Relaxed structures from a DFT study of Sb on B's site in BN (F-43m)

They can include metastable forms and reference structures, such as a clean host or a free molecule. Learned potentials proposed many of the starting structures, and made any amorphous part.

A periodic cell (B63N64Sb, charge +2), relaxed in r2SCAN:
128
Lattice="-7.2194 0 7.2194 0 7.2194 7.2194 -7.2194 7.2194 0" pbc="T T T"
B -1.88 1.88 0
B -3.61 3.609 0.005
B -5.34 5.339 0
B -3.62 1.813 1.815
B -5.406 3.598 1.815
B -1.813 3.619 1.815
B -3.599 5.405 1.815
B -7.219 5.34 1.88
B -9.098 7.218 1.88
B -5.341 7.219 1.88
B -7.219 9.098 1.88
N -2.709 2.708 2.708
N -4.511 4.51 2.708
N -6.317 6.317 2.709
N -8.121 8.121 2.709
B -3.609 0.003 3.61
B -5.406 1.812 3.601
B -1.813 1.813 3.621
B -7.216 3.609 3.61
B -3.61 3.609 3.612
B -0.003 3.609 3.61
B -9.027 5.411 3.628
B -5.406 5.405 3.622
B -1.813 5.406 3.601
B -7.219 7.219 3.627
B -3.61 7.215 3.611
B -5.411 9.027 3.628
N -4.511 2.708 4.511
N -6.315 4.511 4.512
N -2.708 4.511 4.511
N -8.122 6.316 4.513
N -4.512 6.314 4.512
N -9.926 8.123 4.512
N -6.317 8.121 4.513
N -8.124 9.926 4.512
B -7.216 12.558 5.341
B -3.6 1.812 5.407
B -9.028 3.628 5.412
B -5.406 3.619 5.408
B -1.813 3.599 5.408
B -10.81 5.41 5.412
B -7.216 5.417 5.419
B -3.62 5.406 5.407
B -9.021 7.222 5.418
B -5.417 7.216 5.418
B -7.222 9.021 5.418
B -3.628 9.028 5.411
B -5.41 10.81 5.411
N -6.318 2.709 6.317
N -8.122 4.514 6.316
N -4.513 4.512 6.314
N -9.925 6.316 6.316
N -6.317 6.317 6.316
N -2.709 6.318 6.317
N -11.73 8.12 6.317
N -8.121 8.121 6.316
N -4.514 8.122 6.316
N -9.926 9.925 6.314
N -6.316 9.924 6.316
N -8.12 11.729 6.317
B -7.22 3.626 7.221
B -3.61 3.609 7.217
B -9.021 5.417 7.223
B -5.417 5.417 7.217
B -10.813 7.218 7.22
B -7.219 7.219 7.22
B -3.626 7.219 7.22
B -9.021 9.02 7.217
B -5.417 9.021 7.223
B -12.56 9.098 7.223
B -7.219 10.812 7.22
B -9.098 12.559 7.223
N -8.121 2.71 8.12
N -9.926 4.512 8.123
N -6.317 4.514 8.121
N -11.729 6.316 8.121
N -8.121 6.317 8.12
N -4.514 6.317 8.121
N -9.925 8.121 8.121
N -6.317 8.121 8.12
N -2.71 8.121 8.12
N -8.122 9.924 8.121
N -4.512 9.926 8.123
N -11.704 9.953 8.123
N -9.953 11.704 8.122
N -6.317 11.728 8.12
N -13.368 8.291 8.294
N -8.29 13.367 8.294
B -5.411 3.627 9.028
B -7.223 5.417 9.022
B -3.627 5.411 9.028
B -9.021 7.216 9.022
B -5.418 7.222 9.022
B -10.812 9.027 9.028
B -7.216 9.02 9.022
B -9.027 10.811 9.028
N -8.124 4.512 9.925
N -9.926 6.314 9.925
N -6.317 6.316 9.923
N -8.122 8.121 9.923
N -4.513 8.123 9.925
N -9.927 9.926 9.925
N -6.314 9.925 9.925
N -11.732 11.731 9.925
N -11.704 8.123 9.953
N -13.534 9.954 9.953
N -8.124 11.703 9.953
N -9.954 13.534 9.953
B -5.411 5.41 10.811
B -7.219 7.219 10.813
B -9.028 9.027 10.811
B -10.829 10.829 10.829
N -8.121 6.318 11.729
N -9.954 8.124 11.702
N -6.318 8.12 11.729
N -11.732 9.926 11.73
N -8.125 9.954 11.702
N -13.533 11.703 11.702
N -9.926 11.731 11.73
N -11.704 13.533 11.702
B -9.099 7.222 12.56
B -7.223 9.1 12.56
B -12.558 14.435 12.56
N -8.296 8.297 13.365
N -13.362 13.361 13.366
N -9.955 9.955 13.532
N -11.703 11.702 13.532
Sb -7.218 7.217 14.432

A periodic cell (B63N64Sb), relaxed in r2SCAN:
128
Lattice="-7.2194 0 7.2194 0 7.2194 7.2194 -7.2194 7.2194 0" pbc="T T T"
B -5.388 5.387 0.006
Sb -0.17 0.171 0.17
N -2.703 2.702 2.702
N -4.508 4.507 2.704
N -6.319 6.319 2.695
N -8.117 8.116 2.737
B -5.405 1.804 3.6
B -7.22 3.611 3.612
B -3.605 3.604 3.606
B -9.031 5.406 3.628
B -5.41 5.41 3.609
B -1.804 5.405 3.6
B -7.219 7.219 3.619
B -3.612 7.22 3.612
B -9.02 9.02 3.619
B -5.407 9.03 3.628
N -4.508 2.705 4.507
N -6.311 4.511 4.509
N -2.705 4.507 4.507
N -8.12 6.312 4.513
N -4.512 6.311 4.509
N -9.925 8.119 4.511
N -6.312 8.12 4.514
N -8.119 9.925 4.511
B -5.387 0.004 5.389
B -9.031 3.626 5.408
B -5.41 3.609 5.411
B -10.828 5.417 5.419
B -7.216 5.413 5.413
B -3.61 5.41 5.411
B -0.005 5.387 5.39
B -9.021 7.218 5.413
B -5.413 7.216 5.414
B -10.818 9.023 5.406
B -7.218 9.02 5.413
B -3.627 9.03 5.408
B -9.024 10.817 5.406
B -5.417 10.827 5.419
N -6.317 2.699 6.316
N -8.12 4.515 6.311
N -4.511 4.511 6.309
N -9.921 6.316 6.315
N -6.316 6.315 6.314
N -2.7 6.316 6.316
N -11.71 8.125 6.311
N -8.12 8.119 6.315
N -4.515 8.12 6.311
N -9.923 9.923 6.31
N -6.316 9.921 6.315
N -8.125 11.71 6.311
B -7.218 3.618 7.22
B -3.612 3.611 7.221
B -9.021 5.412 7.219
B -5.412 5.412 7.217
B -10.815 7.218 7.22
B -7.217 7.216 7.218
B -3.619 7.217 7.22
B -9.022 9.022 7.217
B -5.413 9.02 7.219
B -12.524 9.083 7.24
B -7.218 10.814 7.22
B -9.083 12.525 7.24
N -8.116 2.738 8.115
N -9.925 4.511 8.119
N -6.312 4.515 8.119
N -11.711 6.311 8.124
N -8.119 6.315 8.118
N -4.515 6.311 8.119
N -9.922 8.123 8.122
N -6.316 8.119 8.118
N -2.737 8.115 8.116
N -8.123 9.921 8.122
N -4.512 9.924 8.119
N -11.684 9.975 8.123
N -9.975 11.684 8.124
N -6.312 11.71 8.124
N -13.193 8.304 8.3
N -8.304 13.195 8.298
B -9.02 3.617 9.021
B -5.406 3.627 9.032
B -10.817 5.405 9.025
B -7.218 5.412 9.022
B -3.628 5.405 9.032
B -9.022 7.216 9.023
B -5.412 7.217 9.021
B -10.812 9.033 9.035
B -7.216 9.021 9.023
B -3.617 9.019 9.021
B -9.034 10.812 9.034
B -5.405 10.817 9.025
B -12.527 7.239 9.083
B -14.419 9.055 9.056
B -7.239 12.528 9.082
B -9.057 14.418 9.058
N -8.12 4.511 9.924
N -9.923 6.311 9.922
N -6.316 6.316 9.921
N -8.123 8.123 9.921
N -4.512 8.119 9.924
N -9.929 9.929 9.929
N -6.311 9.923 9.922
N -11.737 11.736 9.936
N -11.684 8.123 9.974
N -13.528 9.957 9.956
N -8.124 11.684 9.974
N -9.958 13.528 9.956
B -5.418 5.417 10.83
B -7.219 7.218 10.817
B -9.034 9.034 10.813
B -14.435 10.833 10.835
B -10.835 10.834 10.836
B -10.834 14.434 10.835
N -8.125 6.311 11.71
N -9.975 8.124 11.684
N -6.312 8.125 11.711
N -11.737 9.936 11.736
N -8.124 9.975 11.684
N -13.541 11.727 11.727
N -9.936 11.736 11.736
N -11.728 13.54 11.727
B -9.083 7.238 12.529
B -7.239 9.082 12.529
N -8.303 8.301 13.198
N -9.957 9.956 13.527
N -11.726 11.726 13.54
N -13.458 13.456 13.46
B -9.055 9.056 14.42
B -10.833 10.833 14.436

A periodic cell (B63N64Sb, charge +1, atomic moments summing to 0.7 μB), relaxed in r2SCAN:
128
Lattice="-7.2194 0 7.2194 0 7.2194 7.2194 -7.2194 7.2194 0" pbc="T T T"
B -3.613 3.614 0.001
B -5.367 5.367 0.004
Sb -0.09 0.093 0.092
B -3.612 1.805 1.806
B -5.405 3.598 1.81
B -3.597 5.406 1.81
N -2.702 2.703 2.703
N -4.507 4.508 2.706
N -6.316 6.317 2.703
N -8.112 8.113 2.712
B -5.405 1.808 3.6
B -7.216 3.61 3.611
B -3.605 3.606 3.608
B -9.029 5.408 3.63
B -5.406 5.407 3.615
B -1.807 5.406 3.6
B -10.832 7.219 3.616
B -7.216 7.217 3.62
B -3.609 7.217 3.611
B -9.023 9.024 3.615
B -5.406 9.03 3.63
B -7.217 10.833 3.616
N -4.507 2.706 4.508
N -6.311 4.511 4.511
N -2.704 4.508 4.508
N -8.119 6.314 4.513
N -4.51 6.312 4.511
N -9.923 8.121 4.51
N -6.313 8.12 4.513
N -8.12 9.924 4.51
B -9.03 3.629 5.409
B -5.406 3.614 5.409
B -10.82 5.415 5.417
B -7.214 5.415 5.416
B -3.612 5.407 5.409
B -12.586 7.22 5.37
B -9.019 7.22 5.416
B -5.414 7.215 5.416
B -10.817 9.027 5.408
B -7.219 9.021 5.416
B -3.628 9.031 5.409
B -9.026 10.818 5.408
B -5.414 10.822 5.417
B -7.219 12.586 5.37
N -6.315 2.704 6.316
N -8.12 4.514 6.314
N -4.51 4.511 6.312
N -9.922 6.317 6.316
N -6.315 6.316 6.316
N -2.703 6.316 6.316
N -11.719 8.124 6.316
N -8.119 8.12 6.316
N -4.513 8.12 6.314
N -9.923 9.924 6.312
N -6.316 9.923 6.317
N -8.123 11.72 6.316
B -7.215 3.62 7.218
B -3.609 3.61 7.219
B -9.02 5.415 7.222
B -5.413 5.414 7.217
B -10.813 7.219 7.221
B -7.217 7.218 7.219
B -3.619 7.216 7.218
B -9.02 9.022 7.218
B -5.414 9.02 7.221
B -12.541 9.095 7.235
B -7.218 10.814 7.221
B -9.093 12.542 7.235
N -8.112 2.713 8.113
N -9.923 4.51 8.121
N -6.313 4.514 8.12
N -11.719 6.316 8.124
N -8.119 6.316 8.12
N -4.513 6.314 8.12
N -9.922 8.123 8.122
N -6.315 8.12 8.12
N -2.712 8.113 8.113
N -8.121 9.923 8.122
N -4.509 9.924 8.121
N -11.69 9.968 8.125
N -9.966 11.691 8.124
N -6.315 11.72 8.124
N -13.265 8.316 8.315
N -8.313 13.267 8.313
B -9.023 3.613 9.026
B -5.406 3.629 9.032
B -7.219 5.415 9.022
B -3.628 5.407 9.032
B -9.02 7.216 9.023
B -5.414 7.22 9.022
B -10.81 9.032 9.033
B -7.215 9.021 9.023
B -9.03 10.811 9.033
B -12.543 7.232 9.095
B -14.412 9.081 9.082
B -7.231 12.545 9.094
B -9.08 14.413 9.083
N -8.12 4.511 9.924
N -9.923 6.312 9.924
N -6.316 6.317 9.923
N -8.122 8.123 9.923
N -4.51 8.121 9.924
N -9.928 9.929 9.928
N -6.311 9.924 9.924
N -11.734 11.736 9.933
N -11.69 8.124 9.967
N -13.529 9.961 9.96
N -8.123 11.691 9.967
N -9.959 13.531 9.959
B -5.414 5.416 10.823
B -7.218 7.22 10.816
B -9.031 9.032 10.812
B -10.832 10.833 10.834
N -8.123 6.316 11.721
N -9.966 8.125 11.691
N -6.316 8.124 11.721
N -11.734 9.933 11.735
N -8.124 9.967 11.691
N -13.538 11.718 11.718
N -9.931 11.736 11.735
N -11.717 13.539 11.718
B -9.093 7.233 12.545
B -7.232 9.094 12.546
N -8.316 8.316 13.268
N -13.414 13.413 13.418
N -9.959 9.96 13.53
N -11.716 11.717 13.538
B -9.079 9.081 14.415

A periodic cell (B139N140Sb, charge +2), relaxed in r2SCAN:
280
Lattice="0 -10.829 -7.2194 10.829 7.2194 0 7.2194 0 10.829" pbc="T T T"
N 2.749 -8.082 -6.311
N 1.079 -9.752 -6.141
N 9.751 -4.687 -6.141
B 3.639 -9.016 -5.402
B 1.817 -7.191 -5.405
B 5.415 -7.22 -5.412
B 7.192 -5.423 -5.403
B 8.941 -3.611 -5.332
B 10.832 -1.721 -5.331
N 2.748 -9.923 -4.47
N 0.908 -8.081 -4.471
N 4.52 -8.119 -4.504
N 2.715 -6.31 -4.508
N 6.311 -6.32 -4.506
N 4.515 -4.51 -4.512
N 8.081 -4.515 -4.471
N 6.314 -2.703 -4.509
N 9.924 -2.706 -4.506
B 1.814 -9.013 -3.58
B 3.615 -7.215 -3.604
B 7.218 -7.224 -3.604
B 1.807 -5.415 -3.609
B 5.411 -5.413 -3.605
B 9.014 -5.424 -3.581
B 3.615 -3.612 -3.612
B 7.194 -3.605 -3.584
B 10.827 -3.608 -3.59
B 9.01 -1.791 -3.591
B 10.825 0.025 -3.583
N 2.711 -8.115 -2.699
N 6.32 -8.123 -2.704
N 4.514 -6.316 -2.705
N 8.119 -6.32 -2.7
N 2.713 -4.519 -2.709
N 6.309 -4.51 -2.697
N 9.925 -4.511 -2.704
N 4.519 -2.711 -2.709
N 8.116 -2.703 -2.701
N 11.729 -2.705 -2.705
N 6.315 -0.901 -2.705
N 9.922 -0.896 -2.7
N 8.117 0.902 -2.705
N 11.731 0.913 -2.696
B 3.61 -9.023 -1.804
B 5.417 -7.216 -1.809
B 3.614 -5.419 -1.802
B 7.218 -5.409 -1.803
B 10.831 -5.416 -1.801
B 1.816 -3.638 -1.812
B 5.417 -3.612 -1.798
B 9.021 -3.605 -1.798
B 12.631 -3.612 -1.805
B 3.638 -1.817 -1.812
B 7.216 -1.8 -1.797
B 10.824 -1.8 -1.798
B 5.418 0.001 -1.805
B 9.017 0.003 -1.797
B 12.633 0.005 -1.797
B 7.214 1.8 -1.806
B 10.825 1.804 -1.799
N 1.078 -1.079 -1.076
N 4.51 -8.117 -0.908
N 8.127 -8.12 -0.905
N 2.707 -6.315 -0.899
N 6.32 -6.308 -0.91
N 9.929 -6.316 -0.904
N 4.521 -4.521 -0.899
N 8.122 -4.509 -0.902
N 11.73 -4.512 -0.905
N 2.748 -2.748 -0.904
N 6.317 -2.708 -0.898
N 9.926 -2.705 -0.902
N 13.526 -2.707 -0.913
N 4.515 -0.906 -0.9
N 8.119 -0.901 -0.898
N 11.728 -0.899 -0.902
N 6.314 0.9 -0.901
N 9.923 0.904 -0.899
N 8.115 2.701 -0.903
N 11.731 2.706 -0.898
N 9.925 4.505 -0.901
B 5.407 -9.014 -0.027
B 3.607 -7.215 -0.001
B 7.225 -7.195 -0.025
B 5.421 -5.413 -0.001
B 9.03 -5.408 -0.004
B 12.631 -5.417 -0.006
B 3.635 -3.636 0.005
B 7.223 -3.608 0.004
B 10.828 -3.607 -0.001
B 14.414 -3.613 -0.026
B 1.887 -1.889 0
B 5.422 -1.809 0.006
B 9.023 -1.803 0.003
B 12.626 -1.803 -0.004
B 3.629 -0.003 0.003
B 7.218 -0.002 0.004
B 10.825 0 0.003
B 5.415 1.8 0
B 9.018 1.798 0.002
B 12.635 1.8 0.006
B 7.194 3.585 -0.002
B 10.827 3.59 0.004
B 8.941 5.332 0.003
Sb 10.829 7.219 0.002
N 6.315 -8.082 0.862
N 4.51 -6.311 0.9
N 8.128 -6.311 0.897
N 11.732 -6.316 0.898
N 2.71 -4.516 0.908
N 6.321 -4.514 0.904
N 9.929 -4.509 0.899
N 13.531 -4.514 0.896
N 4.519 -2.714 0.908
N 8.123 -2.707 0.904
N 11.731 -2.705 0.9
N 15.302 -2.702 0.861
N 2.714 -0.906 0.905
N 6.317 -0.905 0.907
N 9.925 -0.901 0.904
N 13.528 -0.897 0.897
N 4.514 0.899 0.906
N 8.119 0.901 0.905
N 11.728 0.904 0.904
N 6.306 2.696 0.904
N 9.923 2.703 0.906
N 8.08 4.472 0.909
N 11.731 4.505 0.906
B 7.219 -8.943 1.722
B 16.162 -3.608 1.721
B 5.407 -7.192 1.795
B 9.039 -7.203 1.791
B 7.226 -5.409 1.802
B 10.833 -5.409 1.798
B 5.423 -3.614 1.81
B 9.027 -3.607 1.804
B 12.628 -3.609 1.799
B 3.628 -1.82 1.82
B 7.223 -1.807 1.808
B 10.828 -1.804 1.804
B 14.41 -1.794 1.793
B 5.421 -0.006 1.811
B 9.024 -0.002 1.807
B 12.626 0.004 1.805
B 7.215 1.796 1.808
B 10.828 1.799 1.81
B 14.438 1.806 1.809
B 9.012 3.58 1.817
B 12.645 3.592 1.82
B 1.888 0.001 1.889
B 10.825 5.332 1.888
N 6.143 -9.752 2.531
N 8.124 -8.117 2.706
N 6.319 -6.315 2.706
N 9.933 -6.312 2.703
N 4.514 -4.515 2.71
N 8.126 -4.512 2.706
N 11.733 -4.51 2.704
N 15.336 -4.512 2.706
N 6.321 -2.712 2.71
N 9.928 -2.707 2.706
N 13.533 -2.705 2.704
N 4.519 -0.908 2.715
N 8.123 -0.905 2.709
N 11.731 -0.902 2.707
N 15.302 -0.862 2.701
N 6.317 0.898 2.712
N 9.926 0.901 2.71
N 13.527 0.911 2.708
N 8.116 2.698 2.714
N 11.731 2.704 2.713
N 9.92 4.473 2.748
N 13.54 4.507 2.712
N 11.731 6.316 2.714
B 9.109 -8.942 3.613
B 7.222 -7.201 3.608
B 10.855 -7.194 3.606
B 5.415 -5.412 3.612
B 9.03 -5.409 3.605
B 12.634 -5.41 3.606
B 7.223 -3.612 3.609
B 10.83 -3.608 3.605
B 14.42 -3.607 3.608
B 5.422 -1.813 3.614
B 9.026 -1.807 3.609
B 12.628 -1.801 3.609
B 16.162 -1.722 3.606
B 3.636 -0.005 3.636
B 7.223 -0.005 3.611
B 10.829 -0.001 3.61
B 14.415 0.024 3.611
B 5.423 1.803 3.616
B 9.025 1.797 3.614
B 12.632 1.804 3.613
B 10.83 3.585 3.634
B 14.444 3.602 3.616
B 12.646 5.4 3.627
N 8.125 -6.317 4.51
N 11.743 -6.306 4.512
N 6.318 -4.516 4.512
N 9.931 -4.513 4.508
N 13.536 -4.509 4.512
N 4.514 -2.713 4.513
N 8.124 -2.711 4.512
N 11.733 -2.707 4.51
N 15.336 -2.706 4.511
N 6.321 -0.907 4.514
N 9.929 -0.904 4.512
N 13.534 -0.898 4.512
N 17.146 -0.897 4.512
N 4.524 0.901 4.524
N 8.124 0.898 4.514
N 11.732 0.902 4.513
N 15.338 0.906 4.514
N 9.928 2.697 4.522
N 13.537 2.705 4.514
N 11.733 4.507 4.516
N 13.54 6.313 4.516
B 7.219 -5.416 5.412
B 10.835 -5.407 5.414
B 5.413 -3.616 5.412
B 9.027 -3.615 5.407
B 12.63 -3.605 5.416
B 7.221 -1.812 5.409
B 10.833 -1.806 5.407
B 14.423 -1.791 5.425
B 5.42 -0.005 5.415
B 9.029 -0.002 5.409
B 12.634 0.002 5.412
B 16.231 0.015 5.427
B 7.225 1.805 5.411
B 10.833 1.801 5.415
B 14.435 1.806 5.418
B 9.029 3.608 5.416
B 12.637 3.605 5.417
B 14.44 5.405 5.415
N 8.123 -4.524 6.308
N 6.316 -2.714 6.312
N 9.933 -2.714 6.309
N 8.125 -0.907 6.314
N 11.741 -0.902 6.308
N 15.337 -0.899 6.32
N 6.321 0.901 6.317
N 9.932 0.9 6.315
N 13.535 0.903 6.318
N 17.143 0.905 6.321
N 11.733 2.706 6.316
N 15.339 2.706 6.317
N 13.537 4.508 6.317
N 15.34 6.312 6.313
B 7.217 -3.636 7.196
B 9.036 -1.818 7.191
B 12.635 -1.802 7.219
B 7.223 -0.003 7.201
B 10.853 0 7.196
B 14.432 0.005 7.225
B 9.039 1.814 7.204
B 12.637 1.807 7.216
B 16.235 1.804 7.221
B 10.835 3.613 7.213
B 14.434 3.604 7.215
B 16.233 5.399 7.203
N 8.128 -2.75 8.083
N 6.318 -0.905 8.117
N 9.968 -0.91 8.084
N 8.124 0.9 8.117
N 11.736 0.903 8.119
N 9.931 2.709 8.117
N 13.536 2.706 8.12
N 17.142 2.702 8.121
N 15.338 4.509 8.119
B 7.223 -1.89 8.943
B 9.108 -0.005 8.943
B 10.846 1.816 9.011
B 12.634 3.61 9.016
B 16.229 3.592 9.013
B 14.423 5.403 9.011
N 9.933 0.901 9.927
N 11.736 2.71 9.924
N 13.532 4.51 9.923

A periodic cell (B139N140Sb), relaxed in r2SCAN:
280
Lattice="0 -10.829 -7.2194 10.829 7.2194 0 7.2194 0 10.829" pbc="T T T"
N 2.781 -8.05 -6.308
N 1.256 -9.739 -6.128
B 3.643 -9.007 -5.391
B 1.826 -7.19 -5.404
B 5.416 -7.217 -5.406
B 7.194 -5.428 -5.402
B 8.98 -3.631 -5.373
B 10.852 -1.761 -5.374
N 0.918 -8.079 -4.473
N 4.526 -8.112 -4.494
N 2.718 -6.299 -4.503
N 6.307 -6.32 -4.499
N 4.515 -4.503 -4.509
N 8.081 -4.523 -4.471
N 6.312 -2.703 -4.508
N 9.927 -2.708 -4.481
N 2.778 -9.92 -4.438
B 1.82 -9.01 -3.584
B 3.613 -7.208 -3.601
B 7.214 -7.223 -3.598
B 1.808 -5.406 -3.604
B 5.41 -5.408 -3.602
B 9.012 -5.431 -3.582
B 3.612 -3.605 -3.608
B 7.201 -3.609 -3.593
B 10.825 -3.608 -3.6
B 5.416 -1.803 -3.609
B 9.023 -1.801 -3.597
B 10.833 0.02 -3.593
N 2.712 -8.107 -2.696
N 6.318 -8.12 -2.698
N 4.51 -6.307 -2.703
N 8.114 -6.322 -2.693
N 2.709 -4.506 -2.704
N 6.306 -4.505 -2.698
N 9.923 -4.517 -2.701
N 4.513 -2.704 -2.705
N 8.115 -2.704 -2.7
N 11.73 -2.703 -2.707
N 6.317 -0.902 -2.707
N 9.925 -0.893 -2.702
N 8.119 0.901 -2.709
N 11.732 0.918 -2.696
B 3.607 -9.017 -1.804
B 5.412 -7.207 -1.808
B 3.608 -5.407 -1.801
B 7.214 -5.404 -1.805
B 10.828 -5.417 -1.802
B 1.806 -3.615 -1.803
B 5.412 -3.605 -1.799
B 9.022 -3.607 -1.803
B 12.626 -3.608 -1.812
B 3.619 -1.807 -1.804
B 7.217 -1.803 -1.802
B 10.825 -1.799 -1.806
B 5.418 -0.002 -1.806
B 9.021 0.003 -1.804
B 12.632 0.011 -1.799
B 7.215 1.799 -1.807
B 10.825 1.808 -1.8
N 0.985 -0.986 -0.983
N 4.502 -8.106 -0.914
N 8.125 -8.117 -0.905
N 2.703 -6.307 -0.9
N 6.314 -6.294 -0.917
N 9.928 -6.318 -0.901
N 4.512 -4.507 -0.899
N 8.121 -4.507 -0.902
N 11.728 -4.512 -0.905
N 2.723 -2.722 -0.896
N 6.316 -2.705 -0.898
N 9.925 -2.703 -0.903
N 13.515 -2.703 -0.922
N 4.518 -0.905 -0.9
N 8.119 -0.901 -0.9
N 11.724 -0.895 -0.904
N 6.314 0.898 -0.901
N 9.921 0.905 -0.899
N 8.111 2.696 -0.904
N 11.728 2.707 -0.898
N 9.915 4.487 -0.906
B 5.397 -9.003 -0.03
B 3.601 -7.207 -0.004
B 7.218 -7.183 -0.03
B 5.414 -5.404 -0.004
B 9.028 -5.409 -0.001
B 12.63 -5.417 -0.003
B 3.618 -3.617 0.006
B 7.221 -3.607 0.001
B 10.828 -3.606 -0.004
B 14.402 -3.607 -0.034
B 1.835 -1.838 0.009
B 5.419 -1.807 0.005
B 9.023 -1.803 0
B 12.622 -1.798 -0.009
B 3.625 -0.003 0.005
B 7.216 -0.002 0.003
B 10.823 0.004 0
B 5.41 1.798 0.003
B 9.015 1.8 0.003
B 12.63 1.808 0.004
B 7.183 3.577 0.003
B 10.823 3.595 0.005
B 8.954 5.297 0.024
N 6.311 -8.05 0.833
N 15.269 -2.699 0.83
N 4.504 -6.3 0.894
N 8.127 -6.308 0.897
N 11.731 -6.317 0.898
N 2.706 -4.513 0.907
N 6.319 -4.509 0.902
N 9.929 -4.507 0.899
N 13.527 -4.513 0.894
N 4.519 -2.712 0.908
N 8.123 -2.705 0.903
N 11.727 -2.703 0.897
N 2.731 -0.911 0.914
N 6.317 -0.904 0.908
N 9.923 -0.9 0.903
N 13.519 -0.89 0.891
N 4.515 0.9 0.911
N 8.116 0.899 0.907
N 11.724 0.907 0.903
N 6.297 2.688 0.908
N 9.916 2.7 0.91
N 8.049 4.442 0.911
N 11.733 4.488 0.913
N 9.738 5.969 1.089
B 7.197 -8.956 1.688
B 16.174 -3.586 1.686
B 5.404 -7.19 1.785
B 9.03 -7.214 1.802
B 7.223 -5.41 1.802
B 10.832 -5.409 1.8
B 5.419 -3.612 1.808
B 9.026 -3.607 1.803
B 12.63 -3.606 1.798
B 3.623 -1.815 1.815
B 7.221 -1.807 1.808
B 10.827 -1.802 1.802
B 14.41 -1.791 1.783
B 5.417 -0.005 1.814
B 9.021 -0.002 1.808
B 12.624 0.008 1.802
B 7.209 1.793 1.813
B 10.823 1.802 1.811
B 14.434 1.81 1.805
B 9.001 3.575 1.827
B 12.637 3.597 1.814
B 1.923 0.023 1.876
B 10.802 5.297 1.875
N 6.128 -9.739 2.357
N 8.123 -8.124 2.708
N 6.317 -6.309 2.699
N 9.935 -6.307 2.704
N 4.511 -4.512 2.707
N 8.126 -4.51 2.706
N 11.733 -4.507 2.704
N 15.342 -4.51 2.706
N 6.321 -2.71 2.71
N 9.928 -2.705 2.706
N 13.529 -2.702 2.697
N 4.522 -0.909 2.72
N 8.121 -0.905 2.711
N 11.728 -0.899 2.705
N 15.3 -0.86 2.688
N 6.315 0.896 2.718
N 9.922 0.899 2.712
N 13.524 0.914 2.705
N 8.108 2.688 2.723
N 11.728 2.699 2.717
N 13.537 4.507 2.711
N 11.728 6.317 2.705
N 9.916 4.442 2.779
B 9.145 -8.955 3.634
B 7.222 -7.206 3.608
B 10.865 -7.183 3.612
B 5.414 -5.414 3.608
B 9.031 -5.41 3.608
B 12.641 -5.406 3.609
B 7.223 -3.612 3.609
B 10.832 -3.606 3.607
B 14.428 -3.605 3.607
B 5.42 -1.811 3.615
B 9.026 -1.806 3.61
B 12.632 -1.8 3.606
B 16.201 -1.759 3.582
B 3.642 0 3.648
B 7.219 -0.006 3.617
B 10.828 -0.001 3.611
B 14.42 0.019 3.602
B 5.422 1.806 3.624
B 9.02 1.793 3.622
B 12.629 1.804 3.612
B 10.824 3.576 3.646
B 14.439 3.606 3.612
B 12.634 5.41 3.614
Sb 17.881 -3.441 3.777
N 8.131 -6.309 4.512
N 11.753 -6.295 4.515
N 6.319 -4.514 4.51
N 9.932 -4.507 4.511
N 13.536 -4.51 4.513
N 4.512 -2.713 4.512
N 8.124 -2.71 4.512
N 11.733 -2.704 4.51
N 15.31 -2.706 4.506
N 6.32 -0.908 4.518
N 9.927 -0.904 4.513
N 13.53 -0.895 4.508
N 17.149 -0.868 4.506
N 4.53 0.904 4.535
N 8.12 0.896 4.52
N 11.73 0.9 4.514
N 15.335 0.909 4.509
N 9.924 2.686 4.534
N 13.535 2.706 4.513
N 11.732 4.506 4.52
N 13.537 6.312 4.517
B 7.222 -5.414 5.413
B 10.839 -5.401 5.417
B 5.414 -3.616 5.411
B 9.027 -3.61 5.413
B 12.636 -3.603 5.415
B 7.221 -1.811 5.413
B 10.832 -1.804 5.412
B 14.425 -1.801 5.412
B 5.42 -0.002 5.422
B 9.027 -0.005 5.416
B 12.635 0.001 5.412
B 16.243 0.015 5.412
B 7.221 1.806 5.419
B 10.83 1.795 5.421
B 14.437 1.805 5.413
B 9.024 3.605 5.422
B 12.635 3.607 5.417
B 14.436 5.407 5.414
N 8.124 -4.513 6.314
N 6.315 -2.715 6.311
N 9.93 -2.707 6.316
N 8.124 -0.907 6.315
N 11.736 -0.902 6.314
N 15.341 -0.902 6.314
N 6.317 0.905 6.318
N 9.932 0.897 6.317
N 13.537 0.902 6.315
N 17.147 0.909 6.32
N 11.732 2.704 6.318
N 15.34 2.705 6.315
N 13.536 4.507 6.317
N 15.334 6.312 6.309
B 7.217 -3.62 7.21
B 9.027 -1.808 7.212
B 7.221 -0.001 7.208
B 10.84 -0.001 7.212
B 14.44 -0.001 7.216
B 9.034 1.808 7.21
B 12.638 1.803 7.216
B 16.241 1.802 7.218
B 10.831 3.61 7.218
B 14.437 3.606 7.217
B 16.237 5.404 7.206
N 8.119 -2.724 8.107
N 6.309 -0.909 8.098
N 9.944 -0.903 8.108
N 8.129 0.908 8.101
N 11.739 0.902 8.118
N 9.931 2.708 8.12
N 13.537 2.705 8.119
N 17.142 2.702 8.119
N 15.338 4.508 8.118
B 7.212 -1.838 8.993
B 9.059 0.004 8.994
B 10.845 1.809 9.017
B 12.636 3.611 9.018
B 16.235 3.595 9.017
B 14.434 5.412 9.019
N 9.953 0.908 9.923
N 11.741 2.713 9.924
N 13.532 4.51 9.922
